K2UBr6 (Fm-3m)

This crystal was derived from Rb2UBr6 (I4/mmm) by replacing Rb by K.

Our DFT code relaxed the cell in PBEsol, with our DFT code's soft PAW datasets, plane waves to 420 eV, Gaussian smearing of 0.1 eV. A copy was also relaxed with the machine-learned potential PET-OMat-S.

Computing times, on virtual CPUs of a shared Intel Xeon server
Method | k-points | One run
PBEsol (our DFT code) | 6×6×6 | 1.7 min on 1 CPU
r2SCAN (our DFT code) | 6×6×6 | 82 s on 2 CPUs
TM (VASP) | 6×6×6 | not given
HSE06 (our DFT code) | 6×6×6 | 2.8 min on 16 CPUs
PET-OMat-S | n/a | under 1 s on 1 CPU
One run is the wall time to compute the 9-atom cell from scratch, at fixed geometry with those k-points, plus any analysis of its bands, orbitals and charges, which differs between methods.

A machine-learned potential finds that this structure, once disturbed, distorts and gains at least 28 meV per atom. PBEsol often misses the gap of magnetic compounds like this one. The formation energy's elemental references include the Br2 molecule. In compounds of U, Np and Pu the orbital moment opposes the spin and is usually the larger, so a spin moment doesn't compare with a measured moment. A false metallic state tends to favour parallel spins. Real UO2, for one, is an antiferromagnet, and NpO2 and PuO2 have no ordered moment. Spin-orbit coupling is left out of the properties listed below, though it is strong in a 5f shell. PBEsol: Without a Hubbard U, the 5f levels lie too near the Fermi level, and PBEsol's volumes for magnetic 5f compounds are typically 4 to 5% below the measured ones. The spins were started parallel, and another order may lie lower.

Property | Method and value
Formation energy (eV/atom) | PBEsol gives −1.600, PET-OMat-S gives −1.687
Spin moment per atom (μB) | PBEsol gives 0.22
Volume per atom (Å³) | PBEsol gives 34.57, PET-OMat-S gives 38.11

At 0 K, PET-OMat-S finds it unstable, with imaginary vibration at the zone centre (down to 33i cm⁻¹).

{"space_group": "Fm-3m (No. 225)", "abc_angstrom": [10.756, 10.756, 10.756], "angles": [90, 90, 90], "sites": [["Br", "24e", 0, 0, 0.2548], ["K", "8c", 0.25, 0.25, 0.25], ["U", "4a", 0, 0, 0]]}